MgAg6P4 (P-6m2)

MgAg6P4 was derived from MgRh6P4 (P-6m2) by replacing Rh by Ag.

VASP relaxed the cell in PBEsol, with PBE PAW potentials (Mg, P, Ag), a 450 eV cutoff, Gaussian smearing of 0.1 eV. A copy was also relaxed with the machine-learned potential MACE-MPA-0.

Computing times, on virtual CPUs of a shared server
Method | k-points | Work | Runs | Total CPU time
PBEsol (VASP) | 6×6×9 | 4 cells of 11 atoms, relaxed | 28 | 64 min
r2SCAN (VASP) | 6×6×9 | 4 cells of 11 atoms, fixed geometry | 13 | 2.1 h
MACE-MPA-0 | n/a | 4 cells of 11 atoms, relaxed, some with phonons and elastic constants | 42 | under 20 s
This crystal was computed as one of a series. A total includes any relaxation, mostly from another method's geometry, and further runs for band edges, spin states, other properties or references, whose cells and meshes can differ.

The cell's proportions changed by 38% as it relaxed. A machine-learned potential finds that this structure, once disturbed, distorts and gains at least 89 meV per atom. The density of states is a broadened average over interpolated bands, and can be 20% or more from the value at the Fermi level itself. The formation energy's elemental references include orthorhombic P.

Property | PBEsol | MACE-MPA-0
Formation energy (eV/atom) | 0.117 | 0.135
Volume per atom (Å³) | 16.81 | 17.70
Bulk modulus (GPa) | n/a | 79
Density of states within 0.4 eV of E_F (states/eV per atom) | 0.33 | n/a

It has no band gap in PBEsol, and the states at the Fermi level are mainly P p and Ag d.

At 0 K, MACE-MPA-0 finds a vibration that is very soft or unstable. In PBEsol it is unstable against its elements.

The crystal is hexagonal, P-6m2 (No. 187), with a = 8.359 Å, c = 3.056 Å. Its sites are Mg 1e (2/3, 1/3, 0); P 3k (0.5031, 0.0062, 1/2), 1a (0, 0, 0); Ag 3k (0.2883, 0.1441, 1/2), 3j (0.2110, 0.4220, 0).